Orthorhombic Pt3Pd3Ag3In2Ga from first principles

This crystal was modelled from PtPdAgGa (P4mm) by replacing 66.7% of the Ga by In in an ordered pattern.

The geometry is from PBEsol (our DFT code, 420 eV cutoff) under symmetry constraints. Values from the machine-learned potential PET-MAD-S 1.6, r2SCAN (our DFT code) and BEEF-vdW (VASP) follow a separate relaxation.

Computing times, on virtual CPUs of a shared AMD EPYC server
Method | k-points | One run
PBEsol (our DFT code) | 8×8×5 | 2.1 min on 1 CPU
BEEF-vdW (VASP) | 8×8×5 | not given
r2SCAN (our DFT code) | 8×8×5 | 2.8 min on 1 CPU
PET-MAD-S 1.6 | n/a | under 1 s on 1 CPU
One run is the wall time to compute the 12-atom cell from scratch, at fixed geometry with those k-points, plus any analysis of its bands, orbitals and charges, which differs between methods.

BEEF-vdW is a GGA with nonlocal correlation for dispersion forces, fitted with surface chemistry in mind. The density of states is a broadened average over interpolated bands, and can be 20% or more from the value at the Fermi level itself.

Property | PBEsol | PET-MAD-S 1.6 | r2SCAN | BEEF-vdW
Formation energy (eV/atom) | −0.315 | −0.364 | −0.354 | −0.302
Volume per atom (Å³) | 15.92 | 16.38 | 16.31 | 17.24
Bulk modulus (GPa) | 164 | 131 | 149 | n/a
Density of states within 0.4 eV of E_F (states/eV per atom) | 0.29 | n/a | 0.28 | 0.32
Shear modulus (GPa) | 47 | 43 | 43 | n/a
Debye temperature from elasticity (K) | 252 | 241 | 242 | n/a

It has no band gap in PBEsol.

At 0 K, PBEsol finds no imaginary vibration at the zone centre. Its PBEsol energy of mixing from PtPdAgGa and PtPdAgIn in the P4mm structure is +20 meV/atom.

The crystal is orthorhombic (Cmm2). Its primitive cell in extended XYZ format, in Å:
12
Lattice="2.9729 2.9729 0 -2.948 5.921 0 0 0 7.2452" pbc="T T T"
In 1.484 1.489 1.557
In -1.467 4.44 1.557
Ga 1.495 4.451 1.603
Pd 2.923 3.023 7.099
Pd 0.008 2.965 7.119
Pd 0.066 5.879 7.099
Ag -1.447 7.393 5.225
Ag 1.495 4.451 5.225
Ag -1.484 4.457 5.225
Pt 2.931 3.015 3.316
Pt 0.008 2.965 3.3
Pt 0.059 5.887 3.316